Crystal record: ZrW2Mo2C5 (P3m1)

ZrW2Mo2C5 was modelled from TaW2Mo2C5 (P3m1; itself made from WC by substitution) by replacing Ta by Zr.

Method
We optimised the atoms and lattice with plane-wave r2SCAN in our DFT code, keeping the symmetry. For comparison we relaxed it with PBEsol (our DFT code).

Computing times, on virtual CPUs of a shared AMD EPYC server
Method | k-points | One run
r2SCAN (our DFT code) | 12×12×2 | 41 s on 1 CPU
PBEsol (our DFT code) | 12×12×2 | 28 s on 1 CPU
OFR2 (VASP) | 12×12×2 | not given
SCAN (VASP) | 12×12×2 | not given
HSE06 (our DFT code) | 11×11×2 | 45 s on 4 CPUs
HISS (our DFT code) | 11×11×2 | 47 s on 4 CPUs
PBEsol+DMFT (w2dynamics) | 16×16×4 | not given
One run is the wall time to compute the 10-atom cell from scratch, at fixed geometry with those k-points, plus any analysis of its bands, orbitals and charges, which differs between methods. DMFT's k-points and times are for primitive cells, which can have fewer atoms, and one run covers its bands and all the iterations of its loop.

The formation energy's elemental references include diamond-cubic C. The resistivity is only the part that phonons cause in a perfect, ordered crystal, by the Boltzmann equation with harmonic phonons and no thermal expansion. In tests, half of 74 compounds measured 1.1 to 2 times r2SCAN's value, or 1.2 to 2.1 times PBEsol's, in part from their defects. A quarter measured more, carbides often several times as much, and a few about a third less than was computed. Spin-orbit coupling is left out, and can matter with W: in tests with Ta, W, Re, Ir and Pt, leaving it out put the resistivity 4 to 36% low. The mean over directions is the inverse of the mean conductivity, and is near a polycrystal's value.

Structure
The crystal is trigonal (P3m1). Its primitive cell in extended XYZ format, in Å:
10
Lattice="2.9622 0 0 -1.4811 2.5654 0 0 0 14.3101" pbc="T T T"
C 1.481 0.855 1.245
C 1.481 0.855 4.481
C 1.481 0.855 7.227
C 1.481 0.855 10.015
C 1.481 0.855 12.807
Mo 0 0 5.787
Mo 0 0 11.424
Zr 0 0 2.868
W 0 0 14.244
W 0 0 8.608

Properties
Formation energy (eV/atom): r2SCAN gives −0.185, PBEsol gives −0.186
Volume per atom (Å³): r2SCAN gives 10.87, PBEsol gives 10.69
Resistivity from phonons at 300 K (mean over directions), in μΩ cm: r2SCAN gives 32.0, PBEsol gives 24.6
Bulk modulus (GPa): PBEsol gives 337

It has no band gap in r2SCAN, and the states at the Fermi level are mainly Zr d, C p, Mo d and W d. It has none in HSE06 or HISS either. Dynamical mean-field theory (PBEsol+DMFT in w2dynamics; U = 3.2 eV and J = 0.53 eV on Mo d) describes the paramagnet at 600 K. Such results depend on U and J. The paramagnet is a Fermi liquid. It has a mass enhancement of 1.0 and no large unscreened d moment.

Stability
At 0 K, r2SCAN finds no imaginary vibration in a supercell of 500 atoms.